Co4MnW3P4 (Pm)

Co4MnW3P4 was modelled from CoWP (Pnma) by replacing 25% of the W by Mn in an ordered pattern.

The geometry is from PBE (VASP, 500 eV cutoff) under symmetry constraints. Values from the machine-learned potential MACE-MPA-0 follow a separate relaxation.

Computing times, on virtual CPUs of a shared server
Method | k-points | One run
PBE (VASP) | 5×8×4 | 4 min on 8 CPUs
MACE-MPA-0 | n/a | under 1 s on 1 CPU
One run is the wall time to compute the 12-atom cell from scratch, at fixed geometry with those k-points, plus any analysis of its bands, orbitals and charges, which differs between methods.

The density of states is a broadened average over interpolated bands, and can be 20% or more from the value at the Fermi level itself. The formation energy's elemental references include antiferromagnetic fcc Mn and orthorhombic P. The spins were started parallel, and another order may lie lower.

Monoclinic, Pm (No. 6), with a = 5.887 Å, b = 3.647 Å, c = 6.727 Å, β = 90.3°
P 1a (0.224, 0, 0.123), 1a (0.732, 0, 0.382), 1b (0.776, 1/2, 0.873), 1b (0.266, 1/2, 0.622)
Co 1a (0.852, 0, 0.066), 1a (0.359, 0, 0.437), 1b (0.145, 1/2, 0.930), 1b (0.641, 1/2, 0.566)
Mn 1a (0.974, 0, 0.668)
W 1a (0.470, 0, 0.838), 1b (0.029, 1/2, 0.330), 1b (0.533, 1/2, 0.167)

Property | Method and value
Formation energy (eV/atom) | PBE gives −0.484, MACE-MPA-0 gives −0.509
Spin moment per atom (μB) | PBE gives 0.32
Volume per atom (Å³) | PBE gives 12.04, MACE-MPA-0 gives 11.76
Bulk modulus (GPa) | MACE-MPA-0 gives 213
Density of states within 0.4 eV of E_F (states/eV per atom) | PBE gives 0.71

It has no band gap in PBE, and the states at the Fermi level are mainly Co d and W d.

At 0 K, MACE-MPA-0 finds no imaginary vibration in a supercell of 24 atoms. Its PBE energy of mixing from CoWP and CoMnP in the Pnma structure is +20 meV/atom.